Relaxed structures: ReSeTe

In ReSeTe, every Re atom was replaced by Zr, Nb or W. Each began in the structure of ReSeTe, and the atoms and the lattice relaxed within its symmetry.

NbSeTe (P-6m2), held on the lattice of ReSeTe, relaxed in PBE+D3(BJ) (VASP):
{"group": "P-6m2", "cell": {"a": 3.402, "c": 12.951}, "sites": [["Nb", "1b", 0, 0, 0.5], ["Nb", "1e", "2/3", "1/3", 0], ["Se", "2g", 0, 0, 0.1295], ["Te", "2i", "2/3", "1/3", 0.3493]]}
